Relaxed structures: TaB2

In TaB2, a fraction x of the Ta atoms was replaced by Nb. Every composition used one cell of 9 atoms with 3 of these sites, and the atoms and the lattice relaxed.

Ta2NbB6 (R-3m), relaxed in PBE (GPAW):
{"group": "R-3m", "cell": {"a": 5.367, "c": 9.985}, "sites": [["B", "18g", 0, 0.3332, 0.5], ["Nb", "3a", 0, 0, 0], ["Ta", "6c", 0, 0, 0.3336]]}

Ta2NbB6 (R-3m), relaxed in rSCAN (VASP):
{"group": "R-3m", "cell": {"a": 5.356, "c": 9.993}, "sites": [["B", "18g", 0, 0.3327, 0.5], ["Nb", "3a", 0, 0, 0], ["Ta", "6c", 0, 0, 0.3337]]}

TaNb2B6 (R-3m), relaxed in PBE (GPAW):
{"group": "R-3m", "cell": {"a": 5.371, "c": 9.978}, "sites": [["B", "18f", 0, 0.3334, 0], ["Nb", "6c", 0, 0, 0.1669], ["Ta", "3b", 0, 0, 0.5]]}
